Trigonal Pt2AgB from first principles

The starting structure is a calculated one from the Alexandria database (agm005720602).

Method
We optimised the atoms and lattice with plane-wave PBEsol in our DFT code, keeping the symmetry. For comparison we relaxed it with the hybrid HSE06 (our DFT code).

Computing times, on virtual CPUs of a shared AMD EPYC server
Method | k-points | One run
PBEsol (our DFT code) | 14×14×6 | 19 s on 1 CPU
r2SCAN (our DFT code) | 14×14×6 | 20 s on 1 CPU
mBEEF (VASP) | 14×14×6 | not given
HSE06 (our DFT code) | 11×11×5 | 24 s on 4 CPUs
HSE12s (our DFT code) | 11×11×5 | 22 s on 4 CPUs
One run is the wall time to compute the 4-atom cell from scratch, at fixed geometry with those k-points, plus any analysis of its bands, orbitals and charges, which differs between methods.

The plasma energy is the unscreened one, from the bands' slopes on the Fermi surface, which was sampled on a fine grid of its own, and not on the k-mesh. It is not the plasmon's energy, which is shifted by transitions between bands. Among metals that have been measured, Drude fits to optical data mostly come within 10% of such values for simple and noble metals. They are up to about 40% lower for transition metals and their compounds, and lower still for strongly correlated ones. The mean over directions is a root mean square. Spin-orbit coupling can matter with Pt: in tests on metals with 5d elements, it lowered the plasma energy by 5% typically and 17% at most. The product ρλ of resistivity and mean free path follows from the Fermi surface alone, which was sampled on a fine grid of its own, and not on the k-mesh. It assumes one mean free path λ for all electrons, and gives neither ρ nor λ by itself. The smaller it is, the less resistivity a thin film's or wire's surfaces add. As a guide to real films it is rough: among metals that have been measured, fits to resistivity against thickness match it for some, and are larger for most, at times tenfold. The mean over directions is a harmonic one, and can be far from the value in any one direction: here the values in the basal plane and along c differ by a factor of up to 1.5. Spin-orbit coupling can matter with Pt: in tests on W and Pt, it raised ρλ by 10 to 25%. HSE06 tends to make a metal's bands too wide and its moments too large, so a GGA is often nearer to measurement.

Structure
data_Pt2AgB
_symmetry_space_group_name_H-M 'P-3m1'
_symmetry_Int_Tables_number 164
_cell_length_a 3.194
_cell_length_b 3.194
_cell_length_c 6.394
_cell_angle_alpha 90
_cell_angle_beta 90
_cell_angle_gamma 120
loop_
_atom_site_label
_atom_site_fract_x
_atom_site_fract_y
_atom_site_fract_z
B1 0 0 0.5
Ag1 0 0 0
Pt1 0.3333 0.6667 0.3291

Stability
At 0 K, PBEsol finds no imaginary vibration in a supercell of 200 atoms, though the machine-learned potential SevenNet-0 finds it unstable, with imaginary vibration in a supercell of 16 atoms (down to 37i cm⁻¹).

Properties
Formation energy (eV/atom): PBEsol gives −0.102, HSE06 gives −0.200
Volume per atom (Å³): PBEsol gives 14.12, HSE06 gives 14.43
Drude plasma energy (mean over directions), in eV: PBEsol gives 5.28
Resistivity times mean free path, ρλ (mean over directions), in 10⁻¹⁶ Ω m²: PBEsol gives 14.6

It has no band gap in PBEsol. It has none in HSE06 or HSE12s either.